Relaxed structures: MgHgZn2S4

One point defect at a time was put into MgHgZn2S4: Hg vacancy; Cu interstitial. The perfect cell has 32 atoms. Its lattice was held, and the atoms relaxed.

A neutral Hg vacancy in MgHgZn2S4 (P3m1), 32-atom cell, spin-polarized, relaxed in PBE (VASP):
{"group": "P3m1", "cell": {"a": 7.954, "c": 13.146}, "sites": [["Hg", "3d", 0.0149, 0.5074, 0.5048], ["Mg", "1c", "2/3", "1/3", 0.2378], ["Mg", "3d", 0.1658, 0.3316, 0.2434], ["S", "1a", 0, 0, 0.1756], ["S", "1a", 0, 0, 0.6981], ["S", "1b", "1/3", "2/3", 0.9392], ["S", "1c", "2/3", "1/3", 0.428], ["S", "3d", 0.0018, 0.5009, 0.1772], ["S", "3d", 0.1519, 0.3038, 0.433], ["S", "3d", 0.3339, 0.1669, 0.9394], ["S", "3d", 0.5003, 0.0006, 0.7017], ["Zn", "1a", 0, 0, 0.9953], ["Zn", "1b", "1/3", "2/3", 0.7578], ["Zn", "3d", 0.3209, 0.1605, 0.7571], ["Zn", "3d", 0.5, 0.0001, 0.996]]}

A neutral Cu interstitial in MgHgZn2S4 (P3m1), 32-atom cell, relaxed in PBE (VASP):
{"group": "P3m1", "cell": {"a": 7.954, "c": 13.146}, "sites": [["Cu", "1a", 0, 0, 0.411], ["Hg", "1c", "2/3", "1/3", 0.518], ["Hg", "3d", 0.1749, 0.3497, 0.5139], ["Mg", "1b", "1/3", "2/3", 0.2299], ["Mg", "3d", 0.3332, 0.1666, 0.2308], ["S", "1a", 0, 0, 0.9371], ["S", "1b", "1/3", "2/3", 0.4181], ["S", "1c", "2/3", "1/3", 0.1696], ["S", "1c", "2/3", "1/3", 0.7131], ["S", "3d", 0.001, 0.5005, 0.939], ["S", "3d", 0.1668, 0.3336, 0.1698], ["S", "3d", 0.1671, 0.3341, 0.705], ["S", "3d", 0.3341, 0.167, 0.4163], ["Zn", "1a", 0, 0, 0.7585], ["Zn", "1c", "2/3", "1/3", 0.9917], ["Zn", "3d", 0.0001, 0.5, 0.7613], ["Zn", "3d", 0.1668, 0.3335, 0.9923]]}
